Relaxed structures: Cu2CdSiSe4

In Cu2CdSiSe4, every Cu atom was replaced by Li, Ag or Au. Each began in the structure of Cu2CdSiSe4, and the atoms and the lattice relaxed within its symmetry.

Li2CdSiSe4 (I-4), relaxed in PBEsol (VASP):
{"group": "I-4", "cell": {"a": 5.894, "c": 11.003}, "sites": [["Cd", "2b", 0, 0, 0.5], ["Li", "2a", 0, 0, 0], ["Li", "2d", 0, 0.5, 0.75], ["Se", "8g", 0.2177, 0.2625, 0.1345], ["Si", "2c", 0, 0.5, 0.25]]}
